Orthorhombic V2GaSi3 from first principles

V2GaSi3 was derived from VSn2 (Fddd) by replacing Sn by Ga, then replacing 75% of the Ga by Si in an ordered pattern.

r2SCAN: meta-GGA DFT (VASP), gave the structure
PBEsol: plane-wave DFT (GPAW), relaxed for itself

Computing times, on virtual CPUs of a shared Intel Xeon server
Method | k-points | One run
r2SCAN (VASP) | 7×7×7 | not given
r2SCAN (GPAW) | 7×7×7 | 12 min on 8 CPUs
PBEsol (GPAW) | 7×7×7 | 2.8 min on 8 CPUs
One run is the wall time to compute the 12-atom cell from scratch, at fixed geometry with those k-points, plus any analysis of its bands, orbitals and charges, which differs between methods.

The density of states is a broadened average over interpolated bands, and can be 20% or more from the value at the Fermi level itself.

{"space_group": "Fdd2 (No. 43)", "abc_angstrom": [4.981, 8.753, 16.582], "angles": [90, 90, 90], "sites": [["V", "8a", 0, 0, 0.6309], ["V", "8a", 0, 0, 0.3761], ["Si", "16b", 0.0092, 0.166, 0.5027], ["Si", "8a", 0, 0, 0.8891], ["Ga", "8a", 0, 0, 0.0986]]}

Method | Formation energy (eV/atom) | Volume per atom (Å³) | Density of states within 0.4 eV of E_F (states/eV per atom)
r2SCAN | −0.120 | 15.06 | 0.41
PBEsol | −0.215 | 14.71 | 0.45

It has no band gap in r2SCAN, and the states at the Fermi level are mainly V d. The machine-learned potential MACE-MPA-0 has no result, as it relaxes the crystal to another structure.

Its r2SCAN energy of mixing from VGa2 and VSi2 in the Fddd structure is −32 meV/atom.